Computed properties of In2GaSb3N6 (Cm)

In2GaSb3N6 was built from In2GaAl3N6 (Cm; itself made from AlN by substitution) by replacing Al by Sb.

How was it computed?
PBEsol: plane-wave DFT (VASP), gave the structure
HSE06@PBE: hybrid DFT (GPAW), at the PBEsol geometry
PET-MAD-S 1.6: machine-learned potential, relaxed for itself

Computing times, on virtual CPUs of a shared server
Method | k-points | One run
PBEsol (VASP) | 8×8×3 | not given
revTPSS (VASP) | 8×8×3 | not given
HSE06@PBE (GPAW) | 4×4×2 | 9.1 min on 8 CPUs
PET-MAD-S 1.6 | n/a | under 1 s on 1 CPU
One run is the wall time to compute the 12-atom cell from scratch, at fixed geometry with those k-points, plus any analysis of its bands, orbitals and charges, which differs between methods.

An atom moved by 1.3 Å as the cell relaxed, so its bonds may not be those that it was built with. A machine-learned potential finds that this structure, once disturbed, distorts and gains at least 19 meV per atom.

Where are the atoms?
The crystal is monoclinic (Cm). Its primitive cell in extended XYZ format, in Å:
12
Lattice="-3.3726 0 0 1.6863 -6.4058 0.019 0 2.0957 9.409" pbc="T T T"
N 0 -2.822 3.795
N 0 -4.103 1.027
N -1.686 -3.585 6.338
N -1.686 -5.572 3.277
N -1.686 -1.447 0.942
N -1.686 0.518 6.651
Sb -1.686 -2.142 4.896
Sb -1.686 -3.326 0.06
Sb 0 -4.068 7.61
Ga 0 -4.59 2.829
In 0 -1.059 2.077
In 0 0.661 5.407

What is known of its stability?
At 0 K, PET-MAD-S 1.6 finds almost no stiffness against one strain. In PBEsol it is unstable against its elements.

What does the calculation predict?
Property | PBEsol | HSE06@PBE | PET-MAD-S 1.6
Band gap (eV) | 0.73 | 1.46 | n/a
Formation energy (eV/atom) | 0.235 | n/a | 0.222
Volume per atom (Å³) | 16.95 | n/a | 17.97

In PBEsol the gap is indirect; the valence edge is mainly N p. Local-orbital PBE in the program CP2K disagrees on the formation energy, giving 0.401 eV/atom.